Crystal record: PbCdSn2S4 (R3m)

This crystal was derived from PbCdZn2Se4 (R3m; itself made from CdSe by substitution) by replacing Se by S, then replacing Zn by Sn.

Method
rVV10: plane-wave DFT, gave the structure

Computing times, on virtual CPUs of a shared Intel Xeon (Granite Rapids) server
Method | k-points | One run
rVV10 | 11×11×11 | 4.2 min on 2 CPUs
One run is the wall time to compute the 8-atom cell from scratch, at fixed geometry with those k-points, plus any analysis of its bands, orbitals and charges, which differs between methods.

The cell's proportions changed by 58% as it relaxed. A machine-learned potential finds that this structure, once disturbed, distorts and gains at least 98 meV per atom. The formation energy's elemental references include the S8 molecule. The geometry comes from the rVV10 functional, which tends to make lattice constants too large, by up to about 3%.

Properties
Property | rVV10
Formation energy (eV/atom) | −0.477
Volume per atom (Å³) | 28.05

It has no band gap in rVV10.

Structure
data_PbCdSn2S4
_symmetry_space_group_name_H-M 'R3m'
_symmetry_Int_Tables_number 160
_cell_length_a 4.87
_cell_length_b 4.87
_cell_length_c 32.784
_cell_angle_alpha 90
_cell_angle_beta 90
_cell_angle_gamma 120
loop_
_atom_site_label
_atom_site_fract_x
_atom_site_fract_y
_atom_site_fract_z
Sn1 0 0 0.486
Sn2 0 0 0.7406
S1 0 0 0.3241
S2 0 0 0.5668
S3 0 0 0.8222
S4 0 0 0.0751
Cd1 0 0 0.2452
Pb1 0 0 0.99

Cd has 4 S at 2.59 to 2.84 Å; Sn has 4 S at 2.65 to 2.81 Å; Pb has 4 S at 2.79 to 2.81 Å.